Relaxed structures: InGaN2

Hydrostatic pressure was applied to InGaN2. The atoms and the lattice relaxed at each pressure.

InGaN2 (R3m), relaxed in PBEsol+D3(BJ) (VASP):
{"group": "R3m", "cell": {"a": 3.328, "c": 16.461}, "sites": [["Ga", "3a", 0, 0, 0.5008], ["In", "3a", 0, 0, 0.0008], ["N", "3a", 0, 0, 0.1316], ["N", "3a", 0, 0, 0.6168]]}

InGaN2 (R3m), at 4 GPa, relaxed in r2SCAN (VASP):
{"group": "R3m", "cell": {"a": 3.331, "c": 16.475}, "sites": [["Ga", "3a", 0, 0, 0.5009], ["In", "3a", 0, 0, 0.0007], ["N", "3a", 0, 0, 0.1316], ["N", "3a", 0, 0, 0.6168]]}

InGaN2 (R3m), at 4 GPa, relaxed in PBEsol (Quantum ESPRESSO):
{"group": "R3m", "cell": {"a": 3.323, "c": 16.438}, "sites": [["Ga", "3a", 0, 0, 0.5007], ["In", "3a", 0, 0, 0.0009], ["N", "3a", 0, 0, 0.1317], ["N", "3a", 0, 0, 0.6167]]}

InGaN2 (R3m), at 8 GPa, relaxed in r2SCAN (VASP):
{"group": "R3m", "cell": {"a": 3.305, "c": 16.375}, "sites": [["Ga", "3a", 0, 0, 0.4992], ["In", "3a", 0, 0, 0.9991], ["N", "3a", 0, 0, 0.3833], ["N", "3a", 0, 0, 0.8684]]}

InGaN2 (R3m), at 8 GPa, relaxed in PBEsol (Quantum ESPRESSO):
{"group": "R3m", "cell": {"a": 3.296, "c": 16.335}, "sites": [["Ga", "3a", 0, 0, 0.5006], ["In", "3a", 0, 0, 0.0011], ["N", "3a", 0, 0, 0.1318], ["N", "3a", 0, 0, 0.6165]]}

InGaN2 (R3m), at 16 GPa, relaxed in r2SCAN (VASP):
{"group": "R3m", "cell": {"a": 3.26, "c": 16.202}, "sites": [["Ga", "3a", 0, 0, 0.5006], ["In", "3a", 0, 0, 0.0013], ["N", "3a", 0, 0, 0.1317], ["N", "3a", 0, 0, 0.6163]]}

InGaN2 (R3m), at 16 GPa, relaxed in PBEsol (Quantum ESPRESSO):
{"group": "R3m", "cell": {"a": 3.25, "c": 16.16}, "sites": [["Ga", "3a", 0, 0, 0.5004], ["In", "3a", 0, 0, 0.0016], ["N", "3a", 0, 0, 0.1319], ["N", "3a", 0, 0, 0.6162]]}

InGaN2 (R3m), at 16 GPa, relaxed in PBEsol+D3(BJ) (VASP):
{"group": "R3m", "cell": {"a": 3.23, "c": 16.089}, "sites": [["Ga", "3a", 0, 0, 0.5004], ["In", "3a", 0, 0, 0.0017], ["N", "3a", 0, 0, 0.1319], ["N", "3a", 0, 0, 0.616]]}
